Relaxed structures from a DFT study of Ir on W's site in WSe2 (P63/mmc)

They can include metastable forms and reference structures, such as a clean host or a free molecule. Learned potentials proposed many of the starting structures, and made any amorphous part.

A periodic cell (IrSe36W17, charge -1), relaxed in r2SCAN+rVV10:
54
Lattice="9.9001 0 0 4.95 8.5737 0 0 0 13.1509" pbc="T T T"
Se 1.895 0.773 1.416
Se 4.993 0.912 1.607
Se 8.175 0.99 1.594
Se 6.546 3.865 1.647
Se 8.34 6.551 1.624
Se 11.56 6.622 1.649
Se 4.95 6.655 1.638
Se 3.194 3.8 1.684
Se 9.836 3.611 1.917
Ir 10.112 1.335 3.053
W 6.732 7.589 3.232
W 3.279 1.806 3.258
W 6.497 1.996 3.288
W 4.891 4.746 3.304
W 9.929 7.581 3.306
W 13.175 7.67 3.265
W 8.139 4.777 3.404
W 11.471 4.788 3.393
Se 8.349 1.154 4.786
Se 1.702 0.881 4.92
Se 3.233 3.758 4.948
Se 4.968 6.716 4.894
Se 4.956 0.926 4.955
Se 6.49 3.835 5.017
Se 8.265 6.699 5.002
Se 11.605 6.735 4.984
Se 9.836 4.008 5.156
Se 3.294 1.9 8.198
Se 6.595 1.901 8.197
Se 9.896 1.899 8.196
Se 4.937 4.762 8.194
Se 8.241 4.756 8.189
Se 11.541 4.759 8.186
Se 6.592 7.615 8.199
Se 9.897 7.616 8.195
Se 13.194 7.62 8.196
W 1.651 0.952 9.861
W 4.952 0.952 9.858
W 8.252 0.955 9.86
W 3.295 3.814 9.857
W 6.596 3.814 9.858
W 9.9 3.813 9.851
W 4.947 6.669 9.859
W 8.251 6.663 9.854
W 11.551 6.665 9.857
Se 3.298 1.903 11.518
Se 6.593 1.903 11.518
Se 9.895 1.902 11.521
Se 4.937 4.759 11.52
Se 8.246 4.753 11.518
Se 11.538 4.756 11.52
Se 6.596 7.607 11.516
Se 9.894 7.611 11.517
Se 13.191 7.616 11.521

A periodic cell (IrSe36W17, charge -1, atomic moments summing to 1.7 μB), relaxed in r2SCAN+rVV10:
54
Lattice="9.9001 0 0 4.95 8.5737 0 0 0 13.1509" pbc="T T T"
Se 1.837 0.853 1.508
Se 8.076 0.899 1.514
Se 4.954 0.895 1.588
Se 8.307 6.589 1.623
Se 11.511 6.592 1.626
Se 4.958 6.656 1.627
Se 3.255 3.826 1.676
Se 6.619 3.843 1.661
Se 9.885 3.607 1.917
Ir 9.913 1.311 3.03
W 6.692 7.605 3.247
W 13.127 7.622 3.246
W 3.368 1.885 3.273
W 6.501 1.918 3.27
W 4.939 4.76 3.302
W 9.908 7.582 3.308
W 8.213 4.807 3.398
W 11.539 4.811 3.401
Se 8.257 1.032 4.831
Se 1.659 0.986 4.855
Se 4.955 6.718 4.9
Se 4.953 0.914 4.978
Se 3.305 3.795 4.972
Se 6.57 3.804 4.984
Se 8.246 6.723 5.01
Se 11.581 6.731 5.002
Se 9.89 4.007 5.147
Se 3.296 1.9 8.199
Se 6.599 1.901 8.2
Se 9.897 1.899 8.197
Se 4.946 4.763 8.195
Se 8.245 4.757 8.191
Se 11.545 4.758 8.188
Se 6.594 7.618 8.2
Se 9.898 7.616 8.197
Se 13.199 7.619 8.199
W 1.653 0.954 9.863
W 4.954 0.953 9.859
W 8.255 0.954 9.864
W 3.301 3.815 9.858
W 6.602 3.814 9.86
W 9.903 3.813 9.854
W 4.953 6.669 9.861
W 8.253 6.664 9.856
W 11.554 6.665 9.857
Se 3.3 1.904 11.519
Se 6.596 1.903 11.521
Se 9.898 1.903 11.524
Se 4.945 4.758 11.522
Se 8.25 4.755 11.52
Se 11.543 4.756 11.52
Se 6.6 7.612 11.52
Se 9.897 7.611 11.517
Se 13.195 7.614 11.522

A periodic cell (IrSe36W17, charge +1), relaxed in r2SCAN+rVV10:
54
Lattice="9.9001 0 0 4.95 8.5737 0 0 0 13.1509" pbc="T T T"
Se 4.944 0.962 1.608
Se 3.277 3.791 1.638
Se 6.633 3.791 1.631
Se 9.893 3.95 1.586
Se 4.95 6.579 1.591
Se 8.263 6.706 1.576
Se 11.534 6.703 1.594
Se 1.556 0.921 1.73
Se 8.37 0.939 1.74
W 3.302 1.881 3.287
W 6.584 1.89 3.284
Ir 9.921 2.188 3.292
W 4.951 4.727 3.287
W 8.259 4.845 3.288
W 11.522 4.816 3.288
W 6.575 7.451 3.288
W 13.224 7.474 3.285
W 9.884 7.646 3.286
Se 8.36 0.939 4.837
Se 1.567 0.92 4.854
Se 3.278 3.79 4.937
Se 6.633 3.789 4.941
Se 4.949 0.963 4.963
Se 9.895 3.957 4.993
Se 4.948 6.579 4.982
Se 8.265 6.705 5
Se 11.536 6.705 4.979
Se 3.295 1.897 8.204
Se 6.599 1.896 8.204
Se 9.898 1.9 8.206
Se 4.948 4.751 8.207
Se 8.246 4.758 8.207
Se 11.549 4.758 8.206
Se 6.597 7.616 8.206
Se 9.899 7.618 8.208
Se 13.2 7.615 8.206
W 1.653 0.954 9.865
W 4.954 0.955 9.864
W 8.256 0.953 9.865
W 3.304 3.807 9.865
W 6.605 3.806 9.865
W 9.904 3.811 9.864
W 4.955 6.665 9.864
W 8.254 6.67 9.865
W 11.556 6.67 9.864
Se 3.296 1.897 11.525
Se 6.599 1.896 11.525
Se 9.898 1.901 11.523
Se 4.947 4.752 11.523
Se 8.246 4.758 11.521
Se 11.549 4.758 11.522
Se 6.596 7.615 11.523
Se 9.9 7.617 11.522
Se 13.201 7.614 11.523

A periodic cell (IrSe36W17, charge +1, atomic moments summing to 1.8 μB), relaxed in r2SCAN+rVV10:
54
Lattice="9.9001 0 0 4.95 8.5737 0 0 0 13.1509" pbc="T T T"
Se 1.667 0.909 1.645
Se 4.964 0.946 1.598
Se 3.277 3.8 1.629
Se 6.582 3.823 1.613
Se 9.87 3.857 1.641
Se 4.95 6.647 1.611
Se 8.274 6.686 1.581
Se 11.544 6.686 1.595
Se 8.33 0.998 1.72
W 3.322 1.875 3.284
W 6.54 1.935 3.286
Ir 10.04 1.994 3.284
W 4.931 4.752 3.284
W 8.183 4.828 3.285
W 11.533 4.8 3.284
W 6.62 7.529 3.283
W 13.195 7.548 3.283
W 9.904 7.625 3.284
Se 8.33 0.997 4.849
Se 1.667 0.908 4.923
Se 3.276 3.8 4.939
Se 9.87 3.857 4.927
Se 4.963 0.944 4.971
Se 6.582 3.823 4.956
Se 4.95 6.647 4.956
Se 8.274 6.686 4.987
Se 11.546 6.687 4.972
Se 3.296 1.901 8.201
Se 6.597 1.901 8.2
Se 9.896 1.902 8.201
Se 4.944 4.759 8.202
Se 8.245 4.76 8.201
Se 11.545 4.76 8.2
Se 6.595 7.618 8.202
Se 9.897 7.62 8.203
Se 13.196 7.62 8.2
W 1.652 0.956 9.86
W 4.954 0.957 9.86
W 8.254 0.957 9.86
W 3.301 3.813 9.86
W 6.602 3.812 9.86
W 9.902 3.813 9.859
W 4.951 6.672 9.86
W 8.253 6.672 9.86
W 11.554 6.672 9.859
Se 3.295 1.901 11.52
Se 6.597 1.902 11.52
Se 9.896 1.903 11.518
Se 4.944 4.759 11.518
Se 8.246 4.76 11.518
Se 11.545 4.76 11.519
Se 6.595 7.618 11.518
Se 9.897 7.618 11.517
Se 13.196 7.619 11.519

A periodic cell (IrSe36W17, charge +3), relaxed in r2SCAN+rVV10:
54
Lattice="9.9001 0 0 4.95 8.5737 0 0 0 13.1509" pbc="T T T"
Se 4.951 0.953 1.62
Se 3.299 3.802 1.629
Se 6.607 3.808 1.623
Se 9.886 3.861 1.639
Se 4.954 6.651 1.612
Se 8.274 6.684 1.579
Se 11.538 6.677 1.607
Se 1.623 0.932 1.685
Se 8.291 0.955 1.68
W 3.311 1.897 3.296
W 6.58 1.905 3.295
Ir 9.905 1.99 3.298
W 4.949 4.756 3.29
W 8.219 4.822 3.293
W 11.55 4.787 3.29
W 6.622 7.524 3.289
W 9.891 7.623 3.292
W 13.191 7.558 3.285
Se 1.629 0.925 4.913
Se 8.286 0.945 4.91
Se 9.888 3.864 4.942
Se 4.951 0.954 4.968
Se 3.297 3.81 4.954
Se 6.608 3.81 4.961
Se 4.95 6.647 4.967
Se 8.273 6.686 5.005
Se 11.54 6.681 4.972
Se 3.298 1.898 8.207
Se 6.597 1.896 8.206
Se 9.9 1.899 8.207
Se 4.948 4.761 8.208
Se 8.251 4.761 8.205
Se 11.546 4.759 8.203
Se 6.599 7.618 8.204
Se 9.896 7.62 8.206
Se 13.199 7.618 8.204
W 1.657 0.955 9.863
W 4.955 0.954 9.864
W 8.256 0.958 9.86
W 3.305 3.815 9.859
W 6.61 3.811 9.856
W 9.905 3.815 9.856
W 4.955 6.676 9.862
W 8.255 6.674 9.861
W 11.555 6.672 9.857
Se 3.295 1.902 11.517
Se 6.599 1.903 11.517
Se 9.898 1.904 11.514
Se 4.95 4.759 11.51
Se 8.248 4.761 11.514
Se 11.547 4.762 11.514
Se 6.598 7.621 11.517
Se 9.899 7.615 11.514
Se 13.193 7.621 11.513

A periodic cell (IrSe36W17, charge -3), relaxed in r2SCAN+rVV10:
54
Lattice="9.9001 0 0 4.95 8.5737 0 0 0 13.1509" pbc="T T T"
Se 1.862 0.9 1.509
Se 4.958 0.886 1.532
Se 8.05 0.929 1.51
Se 3.274 3.855 1.647
Se 6.608 3.873 1.635
Se 8.311 6.589 1.602
Se 11.513 6.592 1.593
Se 4.96 6.69 1.621
Se 9.894 3.557 1.957
Ir 9.896 1.191 3.042
W 6.728 7.634 3.233
W 13.086 7.629 3.234
W 3.449 1.93 3.254
W 6.434 1.954 3.251
W 4.94 4.787 3.285
W 9.917 7.58 3.291
W 8.203 4.818 3.381
W 11.561 4.831 3.374
Se 1.685 1.042 4.812
Se 8.219 1.067 4.801
Se 4.96 6.75 4.883
Se 4.96 0.908 4.998
Se 3.32 3.827 4.958
Se 6.556 3.837 4.971
Se 8.246 6.733 4.996
Se 11.577 6.723 5.003
Se 9.885 3.966 5.115
Se 3.3 1.92 8.186
Se 6.602 1.917 8.182
Se 9.898 1.914 8.174
Se 4.949 4.784 8.173
Se 8.247 4.772 8.17
Se 11.547 4.772 8.158
Se 6.595 7.635 8.182
Se 9.904 7.632 8.177
Se 13.2 7.633 8.178
W 1.652 0.97 9.849
W 4.962 0.968 9.847
W 8.256 0.97 9.85
W 3.297 3.841 9.844
W 6.601 3.828 9.847
W 9.909 3.829 9.838
W 4.955 6.688 9.849
W 8.254 6.68 9.841
W 11.555 6.668 9.841
Se 3.303 1.924 11.508
Se 6.602 1.921 11.515
Se 9.899 1.918 11.514
Se 4.947 4.779 11.515
Se 8.251 4.77 11.509
Se 11.541 4.772 11.518
Se 6.604 7.632 11.514
Se 9.902 7.624 11.506
Se 13.194 7.631 11.515

A periodic cell (IrSe36W17, charge -2, atomic moments summing to 0.9 μB), relaxed in r2SCAN+rVV10:
54
Lattice="9.9001 0 0 4.95 8.5737 0 0 0 13.1509" pbc="T T T"
Se 1.879 0.828 1.474
Se 4.976 0.886 1.575
Se 8.094 0.954 1.563
Se 8.33 6.559 1.625
Se 11.535 6.605 1.622
Se 4.951 6.668 1.641
Se 3.234 3.817 1.68
Se 6.58 3.868 1.651
Se 9.875 3.568 1.953
Ir 9.984 1.247 3.049
W 6.73 7.602 3.24
W 3.379 1.857 3.268
W 6.45 1.973 3.279
W 4.919 4.763 3.304
W 9.928 7.573 3.31
W 13.121 7.643 3.259
W 8.174 4.786 3.405
W 11.519 4.822 3.393
Se 8.274 1.107 4.798
Se 1.695 0.953 4.875
Se 4.962 6.73 4.895
Se 4.958 0.905 4.994
Se 3.277 3.781 4.957
Se 6.522 3.837 5.006
Se 8.257 6.709 5.007
Se 11.591 6.728 5.013
Se 9.863 3.969 5.142
Se 3.296 1.902 8.196
Se 6.598 1.903 8.194
Se 9.897 1.901 8.191
Se 4.942 4.767 8.189
Se 8.245 4.757 8.182
Se 11.542 4.758 8.177
Se 6.593 7.617 8.196
Se 9.899 7.617 8.192
Se 13.197 7.621 8.193
W 9.903 3.816 9.85
W 1.652 0.953 9.86
W 4.955 0.956 9.857
W 8.253 0.957 9.86
W 3.296 3.819 9.855
W 6.599 3.815 9.857
W 4.951 6.672 9.859
W 8.252 6.662 9.852
W 11.554 6.66 9.854
Se 3.299 1.906 11.518
Se 6.597 1.905 11.521
Se 9.897 1.904 11.523
Se 4.941 4.762 11.521
Se 8.248 4.755 11.519
Se 11.54 4.757 11.523
Se 6.6 7.612 11.521
Se 9.897 7.611 11.515
Se 13.192 7.617 11.522

A periodic cell (IrSe36W17, atomic moments summing to 0.9 μB), relaxed in r2SCAN+rVV10:
54
Lattice="9.9001 0 0 4.95 8.5737 0 0 0 13.1509" pbc="T T T"
Se 4.955 0.933 1.555
Se 3.282 3.779 1.644
Se 6.624 3.788 1.641
Se 9.894 3.958 1.57
Se 4.954 6.587 1.592
Se 8.262 6.698 1.591
Se 11.539 6.698 1.606
Se 1.565 0.957 1.749
Se 8.347 0.962 1.756
W 3.383 1.853 3.288
W 6.512 1.87 3.289
Ir 9.908 2.202 3.288
W 4.947 4.732 3.288
W 8.259 4.83 3.288
W 11.528 4.803 3.288
W 6.573 7.47 3.287
W 13.229 7.477 3.286
W 9.885 7.658 3.288
Se 1.565 0.955 4.83
Se 8.347 0.961 4.82
Se 3.282 3.779 4.931
Se 6.624 3.79 4.935
Se 4.952 0.931 5.022
Se 9.894 3.958 5.006
Se 4.954 6.587 4.982
Se 8.26 6.699 4.985
Se 11.541 6.698 4.97
Se 3.296 1.897 8.203
Se 6.6 1.896 8.203
Se 9.898 1.901 8.203
Se 4.948 4.752 8.204
Se 8.246 4.757 8.206
Se 11.55 4.757 8.205
Se 6.596 7.616 8.204
Se 9.899 7.617 8.206
Se 13.201 7.616 8.203
W 1.652 0.954 9.865
W 4.954 0.953 9.864
W 8.257 0.953 9.864
W 3.305 3.806 9.864
W 6.604 3.807 9.864
W 9.905 3.81 9.865
W 4.955 6.665 9.864
W 8.254 6.67 9.864
W 11.556 6.67 9.864
Se 3.296 1.897 11.527
Se 6.6 1.896 11.526
Se 9.898 1.9 11.526
Se 4.948 4.753 11.525
Se 8.246 4.757 11.522
Se 11.55 4.757 11.523
Se 6.596 7.615 11.524
Se 9.9 7.615 11.523
Se 13.201 7.614 11.524

A periodic cell (IrSe36W17, atomic moments summing to 2.7 μB), relaxed in r2SCAN+rVV10:
54
Lattice="9.9001 0 0 4.95 8.5737 0 0 0 13.1509" pbc="T T T"
Se 4.953 0.934 1.592
Se 3.298 3.811 1.626
Se 6.599 3.82 1.622
Se 4.956 6.661 1.624
Se 8.277 6.683 1.579
Se 11.534 6.68 1.587
Se 1.658 0.933 1.673
Se 8.255 0.955 1.693
Se 9.89 3.833 1.669
W 3.358 1.901 3.288
W 6.52 1.919 3.289
Ir 9.924 1.925 3.29
W 4.946 4.758 3.288
W 8.205 4.84 3.288
W 11.575 4.82 3.287
W 6.643 7.539 3.287
W 13.169 7.54 3.287
W 9.893 7.611 3.288
Se 1.657 0.935 4.901
Se 8.256 0.955 4.883
Se 3.298 3.811 4.949
Se 9.889 3.833 4.905
Se 4.951 0.932 4.985
Se 6.599 3.82 4.953
Se 4.956 6.66 4.952
Se 8.276 6.684 4.997
Se 11.536 6.681 4.988
Se 3.297 1.904 8.203
Se 6.599 1.903 8.204
Se 9.898 1.904 8.204
Se 4.947 4.761 8.204
Se 8.248 4.761 8.205
Se 11.548 4.761 8.204
Se 6.597 7.62 8.204
Se 9.899 7.621 8.206
Se 13.198 7.62 8.203
W 1.654 0.957 9.864
W 4.954 0.959 9.865
W 8.255 0.957 9.864
W 3.304 3.814 9.864
W 6.604 3.814 9.864
W 9.905 3.814 9.865
W 4.954 6.673 9.864
W 8.254 6.673 9.864
W 11.556 6.672 9.864
Se 3.297 1.903 11.526
Se 6.599 1.903 11.526
Se 9.898 1.903 11.525
Se 4.947 4.761 11.525
Se 8.248 4.761 11.524
Se 11.548 4.761 11.525
Se 6.598 7.62 11.524
Se 9.899 7.62 11.524
Se 13.198 7.621 11.525

A periodic cell (IrSe36W17, charge +2, atomic moments summing to 0.9 μB), relaxed in r2SCAN+rVV10:
54
Lattice="9.9001 0 0 4.95 8.5737 0 0 0 13.1509" pbc="T T T"
Se 4.943 0.957 1.615
Se 3.283 3.793 1.632
Se 6.616 3.797 1.627
Se 9.891 3.91 1.604
Se 4.946 6.613 1.6
Se 8.264 6.688 1.583
Se 11.528 6.688 1.599
Se 1.575 0.932 1.708
Se 8.32 0.942 1.707
W 3.299 1.889 3.292
W 6.579 1.895 3.29
Ir 9.895 2.107 3.292
W 4.945 4.738 3.288
W 8.245 4.819 3.29
W 11.53 4.797 3.289
W 6.592 7.489 3.287
W 13.198 7.508 3.285
W 9.885 7.635 3.289
Se 1.578 0.929 4.876
Se 8.317 0.937 4.872
Se 3.284 3.796 4.947
Se 4.944 0.957 4.965
Se 6.615 3.797 4.952
Se 9.891 3.911 4.976
Se 4.944 6.611 4.974
Se 8.263 6.689 4.996
Se 11.532 6.692 4.978
Se 3.297 1.898 8.207
Se 6.599 1.897 8.206
Se 9.899 1.9 8.208
Se 4.949 4.756 8.209
Se 8.248 4.76 8.207
Se 11.549 4.759 8.206
Se 6.599 7.617 8.207
Se 9.898 7.619 8.209
Se 13.2 7.616 8.206
W 1.655 0.954 9.866
W 4.955 0.955 9.866
W 8.256 0.955 9.864
W 3.305 3.811 9.864
W 6.607 3.808 9.863
W 9.905 3.813 9.862
W 4.956 6.671 9.865
W 8.255 6.672 9.865
W 11.556 6.671 9.863
Se 3.296 1.9 11.524
Se 6.6 1.899 11.524
Se 9.898 1.902 11.521
Se 4.949 4.756 11.519
Se 8.248 4.76 11.52
Se 11.548 4.76 11.52
Se 6.598 7.618 11.523
Se 9.9 7.617 11.52
Se 13.198 7.617 11.521

A periodic cell (IrSe36W17, charge +1), relaxed in r2SCAN+rVV10:
54
Lattice="9.9001 0 0 4.95 8.5737 0 0 0 13.1509" pbc="T T T"
Se 8.287 6.694 1.531
Se 4.952 0.94 1.604
Se 3.279 3.799 1.641
Se 6.588 3.81 1.614
Se 4.943 6.648 1.609
Se 11.534 6.679 1.6
Se 1.669 0.874 1.672
Se 8.34 0.998 1.745
Se 9.846 3.885 1.658
W 3.323 1.871 3.289
W 6.532 1.931 3.289
Ir 10.053 2.018 3.289
W 4.95 4.76 3.288
W 11.531 4.804 3.287
W 8.145 4.897 3.288
W 6.652 7.451 3.289
W 13.192 7.53 3.288
W 9.883 7.613 3.288
Se 8.34 0.995 4.832
Se 1.669 0.874 4.906
Se 3.279 3.799 4.935
Se 9.847 3.887 4.917
Se 4.951 0.938 4.973
Se 6.589 3.81 4.963
Se 4.942 6.646 4.967
Se 8.287 6.694 5.045
Se 11.535 6.678 4.975
Se 3.294 1.901 8.204
Se 6.597 1.902 8.205
Se 9.897 1.902 8.204
Se 4.943 4.757 8.206
Se 8.244 4.759 8.206
Se 11.545 4.759 8.204
Se 6.595 7.617 8.207
Se 9.898 7.621 8.208
Se 13.196 7.619 8.204
W 1.651 0.956 9.865
W 4.952 0.958 9.864
W 8.255 0.957 9.864
W 3.3 3.811 9.864
W 6.601 3.813 9.865
W 9.902 3.813 9.863
W 4.951 6.67 9.863
W 8.253 6.672 9.864
W 11.554 6.67 9.864
Se 3.295 1.901 11.524
Se 6.597 1.901 11.524
Se 9.896 1.903 11.523
Se 4.942 4.758 11.522
Se 8.245 4.759 11.521
Se 11.545 4.759 11.523
Se 6.594 7.617 11.522
Se 9.899 7.619 11.52
Se 13.197 7.618 11.523

A periodic cell (IrSe36W17, atomic moments summing to 0.9 μB), relaxed in r2SCAN+rVV10:
54
Lattice="9.9001 0 0 4.95 8.5737 0 0 0 13.1509" pbc="T T T"
Se 8.286 6.644 1.544
Se 4.966 0.885 1.573
Se 3.278 3.727 1.631
Se 6.612 3.751 1.62
Se 9.87 3.861 1.604
Se 4.958 6.555 1.595
Se 11.555 6.639 1.59
Se 1.645 0.835 1.673
Se 8.392 0.95 1.752
W 3.346 1.797 3.278
W 6.532 1.848 3.278
Ir 10.084 2.057 3.279
W 4.944 4.682 3.277
W 8.2 4.825 3.278
W 11.528 4.755 3.277
W 6.629 7.393 3.278
W 13.227 7.459 3.274
W 9.9 7.581 3.277
Se 8.386 0.946 4.805
Se 1.648 0.833 4.886
Se 3.278 3.728 4.924
Se 6.611 3.751 4.934
Se 4.967 0.884 4.982
Se 9.873 3.866 4.953
Se 4.955 6.555 4.957
Se 8.287 6.645 5.012
Se 11.557 6.641 4.961
Se 3.297 1.901 8.188
Se 6.601 1.902 8.188
Se 9.899 1.904 8.187
Se 4.946 4.757 8.189
Se 8.246 4.76 8.192
Se 11.549 4.761 8.189
Se 6.596 7.619 8.19
Se 9.9 7.621 8.193
Se 13.2 7.621 8.187
W 1.651 0.956 9.851
W 4.954 0.956 9.851
W 8.256 0.956 9.851
W 3.301 3.809 9.851
W 6.601 3.81 9.852
W 9.903 3.811 9.851
W 4.951 6.668 9.851
W 8.252 6.671 9.851
W 11.555 6.671 9.851
Se 3.297 1.901 11.515
Se 6.601 1.901 11.516
Se 9.899 1.904 11.515
Se 4.945 4.757 11.514
Se 8.246 4.76 11.511
Se 11.549 4.761 11.514
Se 6.596 7.619 11.512
Se 9.901 7.619 11.51
Se 13.2 7.62 11.515

A periodic cell (IrSe36W17, atomic moments summing to 0.8 μB), relaxed in r2SCAN+rVV10:
54
Lattice="9.9001 0 0 4.95 8.5737 0 0 0 13.1509" pbc="T T T"
Se 1.641 0.857 1.584
Se 4.963 0.967 1.6
Se 3.245 3.775 1.629
Se 6.641 3.789 1.64
Se 9.884 3.936 1.578
Se 4.937 6.555 1.562
Se 8.264 6.688 1.567
Se 11.528 6.696 1.585
Se 8.394 0.907 1.714
W 6.555 7.474 3.233
W 3.276 1.853 3.251
W 6.621 1.865 3.272
W 4.928 4.71 3.27
W 8.285 4.848 3.295
W 11.484 4.804 3.282
W 13.223 7.464 3.265
W 9.882 7.649 3.266
Ir 9.726 2.281 3.355
Se 1.499 0.944 4.771
Se 8.322 0.898 4.871
Se 4.942 0.97 4.927
Se 3.251 3.761 4.91
Se 6.617 3.786 4.922
Se 4.952 6.57 4.949
Se 8.231 6.732 4.958
Se 11.535 6.712 4.96
Se 9.888 4.02 5.05
Se 3.296 1.898 8.191
Se 6.601 1.899 8.192
Se 9.901 1.903 8.193
Se 4.949 4.754 8.194
Se 8.247 4.763 8.196
Se 11.553 4.761 8.195
Se 6.598 7.62 8.194
Se 9.899 7.62 8.196
Se 13.202 7.617 8.194
W 1.656 0.955 9.856
W 4.955 0.957 9.853
W 8.258 0.955 9.853
W 3.306 3.807 9.854
W 6.606 3.809 9.854
W 9.906 3.814 9.852
W 4.958 6.667 9.853
W 8.254 6.674 9.856
W 11.558 6.673 9.854
Se 3.299 1.899 11.519
Se 6.602 1.899 11.516
Se 9.9 1.903 11.514
Se 4.95 4.753 11.514
Se 8.248 4.76 11.511
Se 11.552 4.76 11.512
Se 6.598 7.619 11.517
Se 9.902 7.62 11.514
Se 13.203 7.617 11.514

A periodic cell (IrSe36W17, charge -1), relaxed in r2SCAN+rVV10:
54
Lattice="9.9001 0 0 4.95 8.5737 0 0 0 13.1509" pbc="T T T"
Se 1.789 0.811 1.53
Se 9.853 4.013 1.527
Se 8.296 6.699 1.537
Se 5.044 0.96 1.635
Se 3.311 3.819 1.635
Se 11.6 6.755 1.633
Se 6.601 3.772 1.664
Se 4.916 6.679 1.662
Se 8.475 1.078 1.959
Ir 10.458 2.233 3.065
W 3.329 1.83 3.244
W 11.498 4.834 3.243
W 4.956 4.762 3.306
W 8.163 4.899 3.277
W 6.666 7.47 3.276
W 9.894 7.621 3.296
W 6.574 1.901 3.393
W 13.189 7.588 3.393
Se 1.607 0.89 4.836
Se 9.831 3.819 4.84
Se 3.254 3.787 4.896
Se 4.905 0.943 4.983
Se 6.606 3.827 4.981
Se 11.514 6.638 4.984
Se 4.966 6.654 4.984
Se 8.284 6.693 5.026
Se 8.09 0.853 5.165
Se 3.298 1.905 8.193
Se 6.603 1.905 8.186
Se 9.903 1.906 8.193
Se 4.947 4.76 8.194
Se 8.251 4.761 8.195
Se 11.551 4.761 8.193
Se 6.6 7.624 8.195
Se 9.903 7.625 8.195
Se 13.201 7.625 8.186
W 1.657 0.959 9.859
W 4.959 0.963 9.853
W 8.257 0.958 9.851
W 3.305 3.814 9.856
W 6.605 3.813 9.856
W 9.909 3.816 9.858
W 4.954 6.674 9.854
W 8.257 6.675 9.853
W 11.562 6.673 9.853
Se 3.303 1.905 11.52
Se 6.604 1.902 11.517
Se 9.899 1.905 11.52
Se 4.949 4.763 11.517
Se 8.248 4.764 11.513
Se 11.553 4.765 11.519
Se 6.599 7.618 11.514
Se 9.905 7.623 11.511
Se 13.202 7.625 11.516

A periodic cell (IrSe36W17, charge -2, atomic moments summing to 0.9 μB), relaxed in r2SCAN+rVV10:
54
Lattice="9.9001 0 0 4.95 8.5737 0 0 0 13.1509" pbc="T T T"
Se 9.86 4.03 1.429
Se 4.927 0.953 1.566
Se 3.297 3.851 1.61
Se 6.546 3.857 1.598
Se 8.213 6.78 1.572
Se 11.545 6.758 1.583
Se 4.928 6.779 1.681
Se 1.643 1.073 1.757
Se 8.19 1.08 1.752
W 11.536 4.841 3.189
W 8.198 4.854 3.173
W 3.414 1.951 3.314
W 6.418 1.962 3.318
W 4.922 4.817 3.279
W 9.876 7.636 3.275
W 6.681 7.667 3.337
W 13.077 7.668 3.336
Ir 9.854 1.269 3.537
Se 9.87 3.612 4.63
Se 3.252 3.881 4.918
Se 6.601 3.893 4.918
Se 4.919 0.925 5.038
Se 8.279 6.628 4.959
Se 11.478 6.624 4.953
Se 4.93 6.715 4.955
Se 1.811 0.932 5.061
Se 8.023 0.945 5.075
Se 3.299 1.914 8.213
Se 6.591 1.915 8.213
Se 9.894 1.915 8.201
Se 4.943 4.772 8.203
Se 8.247 4.765 8.207
Se 11.539 4.765 8.206
Se 6.594 7.623 8.206
Se 9.895 7.626 8.212
Se 13.191 7.625 8.205
W 1.646 0.962 9.868
W 4.949 0.962 9.878
W 8.25 0.963 9.869
W 3.298 3.824 9.872
W 6.596 3.825 9.873
W 9.897 3.822 9.879
W 4.946 6.679 9.871
W 8.246 6.674 9.873
W 11.549 6.672 9.874
Se 3.291 1.911 11.539
Se 6.598 1.911 11.539
Se 9.894 1.909 11.539
Se 4.942 4.775 11.541
Se 8.242 4.769 11.543
Se 11.545 4.768 11.545
Se 6.591 7.63 11.536
Se 9.896 7.621 11.538
Se 13.194 7.63 11.538
